Relaxed structures: MnPbTeO6

The amount of F in MnPbTeO6 was varied, by putting it in place of one O atom in cells of 54, 27 and 9 atoms. In each cell the atoms and the lattice relaxed.

MnPbTeO6 (P312), spin-polarized, not the ground state, relaxed in vdW-DF-cx+U (VASP):
{"group": "P312", "cell": {"a": 5.141, "c": 5.342}, "sites": [["Mn", "1d", "1/3", "2/3", 0.5], ["O", "6l", 0.0039, 0.3819, 0.7034], ["Pb", "1a", 0, 0, 0], ["Te", "1f", "2/3", "1/3", 0.5]]}

MnPbTeO6 (P312), spin-polarized, not the ground state, relaxed in mBEEF (VASP):
{"group": "P312", "cell": {"a": 5.106, "c": 5.476}, "sites": [["Mn", "1d", "1/3", "2/3", 0.5], ["O", "6l", 0.0036, 0.383, 0.6948], ["Pb", "1a", 0, 0, 0], ["Te", "1f", "2/3", "1/3", 0.5]]}

F substituting for O in MnPbTeO6 (P312), 2.78% F, spin-polarized, not the ground state, relaxed in HSE06 (our DFT code):
54
Lattice="0.013 8.8563 -0.0298 7.6551 -4.4169 0.0232 2.5488 4.4677 -10.9517" pbc="T T T"
Pb 5.056 8.904 -10.961
Pb 2.554 4.499 -10.929
Pb 7.693 4.479 -10.939
O 3.158 9.09 -9.477
O 5.973 1.747 -9.301
O 5.745 4.458 -9.254
O 3.553 6.137 -9.28
O 8.596 6.22 -9.298
O 6.093 7.216 -9.274
O 8.264 8.893 -9.253
O 3.508 11.795 -9.254
O 8.604 2.705 -9.188
Mn 2.64 7.463 -8.281
Te 2.551 10.418 -8.284
Te 7.524 1.497 -8.243
Mn 5.064 3.035 -8.203
Te 5.133 5.945 -8.205
Mn 7.648 7.422 -8.216
O 6.945 0.026 -7.17
O 4.118 1.772 -7.168
O 6.734 6.152 -7.156
O 9.21 7.24 -7.164
O 1.983 8.921 -7.224
O 6.64 2.774 -7.145
O 4.523 4.472 -7.128
O 4.171 7.206 -7.141
F 9.022 1.613 -6.929
Pb 7.707 4.479 -5.503
Pb 5.083 8.878 -5.517
Pb 2.633 4.306 -5.356
O 8.298 -0.014 -3.793
O 0.992 1.689 -3.808
O 6.089 1.699 -3.796
O 3.557 2.727 -3.787
O 5.734 4.406 -3.816
O 3.53 6.108 -3.808
O 1.013 7.173 -3.815
O 6.116 7.169 -3.836
O 3.176 8.83 -3.808
Te 5.134 5.906 -2.76
Mn 2.574 7.371 -2.751
Mn 7.667 -1.472 -2.74
Te 2.567 1.459 -2.715
Te 7.679 1.483 -2.744
Mn 5.14 2.956 -2.731
O 6.713 -2.713 -1.678
O 1.956 -0.024 -1.657
O 7.062 -0.009 -1.693
O 4.167 1.69 -1.67
O 1.568 2.736 -1.687
O 6.694 2.751 -1.68
O 4.54 4.421 -1.695
O 1.611 6.116 -1.698
O 4.149 7.18 -1.705

F substituting for O in MnPbTeO6 (P312), 2.78% F, spin-polarized, not the ground state, relaxed in PBEsol (our DFT code):
54
Lattice="0.0111 8.8803 -0.0253 7.6789 -4.4305 0.0194 2.5575 4.4742 -10.7744" pbc="T T T"
Pb 7.714 4.476 -10.767
O 3.157 9.053 -9.329
O 5.987 1.76 -9.186
O 3.538 6.167 -9.156
O 8.611 6.234 -9.177
O 6.126 7.24 -9.156
O 8.653 2.725 -9.078
O 5.754 4.451 -9.138
O 8.292 8.897 -9.137
O 3.538 11.806 -9.139
Mn 2.644 7.486 -8.151
Te 7.558 1.501 -8.115
Mn 5.084 3.034 -8.072
Te 5.145 5.96 -8.072
Mn 7.672 7.44 -8.081
Te 2.558 10.435 -8.142
O 1.986 8.912 -7.071
O 6.985 0.007 -7.022
O 4.146 1.775 -7.018
O 6.652 2.785 -6.999
O 4.535 4.463 -6.981
O 6.761 6.179 -7.005
O 4.155 7.238 -7.004
O 9.223 7.258 -7.014
F 9.087 1.641 -6.792
Pb 7.723 4.48 -5.397
Pb 5.1 8.906 -5.406
Pb 2.638 4.322 -5.286
O 8.318 -0.033 -3.766
O 0.98 1.705 -3.777
O 6.09 1.712 -3.765
O 3.587 2.735 -3.757
O 5.748 4.399 -3.784
O 3.523 6.136 -3.779
O 1.026 7.204 -3.781
O 6.148 7.199 -3.805
O 3.181 8.836 -3.776
Mn 7.69 -1.476 -2.698
Te 2.574 1.462 -2.669
Te 7.701 1.484 -2.699
Mn 5.152 2.961 -2.684
Te 5.146 5.922 -2.716
Mn 2.579 7.39 -2.704
O 6.745 -2.713 -1.621
O 1.963 -0.043 -1.597
O 7.082 -0.029 -1.634
O 4.193 1.703 -1.607
O 1.557 2.752 -1.625
O 6.698 2.765 -1.618
O 4.549 4.414 -1.633
O 1.631 6.141 -1.635
O 4.143 7.206 -1.643
Pb 7.678 -4.404 0.016
Pb 2.537 4.437 -0.029

F substituting for O in MnPbTeO6 (P312), 2.78% F, spin-polarized, not the ground state, relaxed in r2SCAN (our DFT code):
54
Lattice="0.0117 8.8795 -0.0256 7.6765 -4.4296 0.0193 2.5575 4.474 -10.8679" pbc="T T T"
Pb 2.557 4.504 -10.856
Pb 7.72 4.477 -10.851
O 3.16 9.096 -9.416
O 5.989 1.749 -9.248
O 5.762 4.463 -9.199
O 3.558 6.15 -9.222
O 8.618 6.234 -9.245
O 6.112 7.233 -9.216
O 8.29 8.91 -9.197
O 3.521 11.819 -9.197
O 8.631 2.712 -9.139
Te 7.55 1.498 -8.182
Mn 2.646 7.477 -8.215
Te 2.558 10.437 -8.22
Mn 5.081 3.036 -8.141
Te 5.148 5.957 -8.14
Mn 7.67 7.438 -8.15
O 6.972 0.019 -7.098
O 4.133 1.77 -7.097
O 6.658 2.776 -7.073
O 4.539 4.475 -7.053
O 6.755 6.165 -7.082
O 4.177 7.22 -7.067
O 9.235 7.253 -7.091
O 1.987 8.933 -7.15
F 9.055 1.626 -6.861
Pb 7.728 4.481 -5.458
Pb 5.095 8.904 -5.466
Pb 2.641 4.319 -5.334
O 8.32 -0.017 -3.786
O 0.993 1.695 -3.796
O 6.102 1.704 -3.785
O 3.571 2.732 -3.775
O 5.749 4.414 -3.804
O 3.534 6.126 -3.796
O 1.016 7.195 -3.799
O 6.134 7.191 -3.826
O 3.183 8.849 -3.792
Mn 7.689 -1.476 -2.725
Te 2.574 1.462 -2.693
Te 7.7 1.484 -2.725
Mn 5.153 2.962 -2.709
Te 5.146 5.921 -2.741
Mn 2.58 7.389 -2.726
O 6.733 -2.72 -1.654
O 7.079 -0.014 -1.668
O 1.569 2.745 -1.657
O 4.551 4.429 -1.664
O 1.618 6.131 -1.665
O 4.157 7.2 -1.673
O 1.961 -0.028 -1.626
O 4.18 1.694 -1.638
O 6.711 2.758 -1.649
Pb 2.524 4.438 -0.014

F substituting for O in MnPbTeO6 (P312), 5.56% F, spin-polarized, not the ground state, relaxed in HSE06 (our DFT code):
27
Lattice="-2.5754 -4.5113 5.4907 5.15 -0.0197 5.4737 -2.5331 4.3987 5.4171" pbc="T T T"
O -1.015 -1.713 3.791
O 2.016 -0.01 3.826
F -1.169 1.534 3.974
Pb -2.512 -4.469 5.484
Pb 0.038 -0.193 5.582
O -1.898 0.102 6.958
O -1.529 -2.848 7.148
O 1.021 -1.797 7.142
O 0.921 1.634 7.082
O 3.203 -0.078 7.158
O -1.568 2.83 7.162
Mn -2.461 -1.524 8.144
Te -2.525 1.446 8.124
Te 2.484 1.397 8.133
Te 0.048 -3.054 8.239
Mn 2.59 -1.553 8.205
Mn 0.008 2.935 8.178
O 1.889 -0.08 9.2
O -3.106 -0.049 9.188
O -0.945 1.665 9.22
O 1.592 2.674 9.227
O 1.656 -2.817 9.268
O -0.912 -1.768 9.276
Pb 0.021 -0.075 10.895
O -1.893 -0.152 12.607
O 1.016 1.639 12.557
O 0.995 -1.906 12.684

F substituting for O in MnPbTeO6 (P312), 5.56% F, spin-polarized, not the ground state, relaxed in PBEsol (our DFT code):
27
Lattice="-2.5848 -4.5211 5.4004 5.1592 -0.0177 5.3808 -2.5429 4.4131 5.3316" pbc="T T T"
O -1.032 -1.712 3.763
O 2.02 -0.024 3.802
F -1.157 1.555 3.952
Pb 0.049 -0.192 5.462
O -1.921 0.074 6.815
O 0.908 1.659 6.933
O -1.561 -2.841 7.003
O 1.036 -1.798 6.989
O 3.212 -0.088 7.005
O -1.561 2.844 7.018
Mn -2.474 -1.52 8.003
Te -2.534 1.449 7.992
Te 2.491 1.408 7.996
Mn 0.007 2.943 8.049
Te 0.038 -3.055 8.106
Mn 2.589 -1.55 8.07
O -0.944 -1.752 9.146
O -3.124 -0.071 9.067
O 1.891 -0.094 9.074
O -0.937 1.675 9.103
O 1.58 2.693 9.11
O 1.665 -2.805 9.151
Pb -5.071 -0.074 10.713
Pb 0.019 -0.076 10.739
O 0.997 1.658 12.32
O 1.005 -1.885 12.44
O -1.911 -0.162 12.374

F substituting for O in MnPbTeO6 (P312), 5.56% F, spin-polarized, not the ground state, relaxed in r2SCAN (our DFT code):
27
Lattice="-2.5817 -4.5153 5.4421 5.1608 -0.0167 5.427 -2.5429 4.4149 5.3775" pbc="T T T"
O -1.019 -1.715 3.778
O 2.022 -0.011 3.818
F -1.163 1.554 3.957
Pb 0.043 -0.188 5.514
O -1.914 0.099 6.886
O 0.917 1.65 7.007
O -1.542 -2.845 7.074
O 1.025 -1.793 7.063
O 3.212 -0.071 7.078
O -1.573 2.845 7.092
Mn -2.471 -1.518 8.074
Mn 2.594 -1.548 8.136
Te 2.489 1.41 8.062
Te -2.534 1.455 8.06
Mn 0.006 2.947 8.117
Te 0.043 -3.051 8.171
O 1.896 -0.075 9.139
O -3.122 -0.05 9.128
O 1.66 -2.811 9.208
O -0.923 -1.762 9.216
O -0.948 1.673 9.166
O 1.592 2.687 9.172
Pb -5.067 -0.064 10.805
Pb 0.024 -0.071 10.823
O 1.012 1.658 12.437
O -1.904 -0.14 12.49
O 0.994 -1.887 12.555

F substituting for O in MnPbTeO6 (P312), 16.7% F, spin-polarized, not the ground state, relaxed in HSE06 (our DFT code):
9
Lattice="5.2149 0.1068 0.0188 -2.5146 4.5472 -0.1389 0.02 -0.1539 5.4245" pbc="T T T"
Pb 2.771 4.493 0.033
O 3.338 0.155 1.529
O 1.02 1.718 1.549
O 3.628 2.84 1.714
Te 2.595 1.508 2.609
Mn 0.135 3.071 2.565
O 2.011 0.03 3.667
O 1.69 2.782 3.696
F 4.123 1.618 3.895

F substituting for O in MnPbTeO6 (P312), 16.7% F, spin-polarized, not the ground state, relaxed in PBEsol (our DFT code):
9
Lattice="5.2158 0.1149 0.0099 -2.5078 4.5519 -0.1311 0.0109 -0.1526 5.3268" pbc="T T T"
Pb -2.418 4.393 -0.016
O 3.326 0.128 1.473
O 1.004 1.745 1.488
O 3.651 2.857 1.65
Mn 0.133 3.084 2.513
Te 2.597 1.515 2.56
O 1.993 0.013 3.631
O 1.671 2.808 3.656
F 4.134 1.628 3.878

F substituting for O in MnPbTeO6 (P312), 16.7% F, spin-polarized, not the ground state, relaxed in r2SCAN (our DFT code):
9
Lattice="5.2222 0.1047 0.0156 -2.52 4.5543 -0.1257 0.0167 -0.1421 5.3638" pbc="T T T"
Pb 2.783 4.501 0.011
O 3.333 0.148 1.498
O 1.014 1.733 1.517
O 3.633 2.853 1.682
Mn 0.13 3.081 2.544
Te 2.596 1.514 2.581
O 2.009 0.028 3.651
O 1.686 2.789 3.685
F 4.136 1.629 3.877

F substituting for O in MnPbTeO6 (P312), 16.7% F, spin-polarized, not the ground state, relaxed in vdW-DF-cx+U (VASP):
9
Lattice="5.2659 0.0747 0.0197 -2.5681 4.585 -0.0966 0.0217 -0.1089 5.2662" pbc="T T T"
Pb -2.487 4.449 -0.009
O 3.343 0.135 1.449
O 0.999 1.735 1.478
O 3.643 2.873 1.626
Te 2.605 1.518 2.538
Mn 0.111 3.094 2.534
O 2.03 0.025 3.649
O 1.7 2.799 3.676
F 4.2 1.65 3.836

F substituting for O in MnPbTeO6 (P312), 16.7% F, spin-polarized, not the ground state, relaxed in mBEEF (VASP):
9
Lattice="5.2357 0.1136 0.018 -2.5189 4.5591 -0.1392 0.0191 -0.1557 5.4085" pbc="T T T"
Pb 2.788 4.515 0.022
O 3.347 0.15 1.518
O 1.029 1.735 1.535
O 3.654 2.85 1.701
Te 2.609 1.517 2.598
Mn 0.136 3.081 2.561
O 2.014 0.031 3.662
O 1.698 2.794 3.693
F 4.14 1.623 3.895
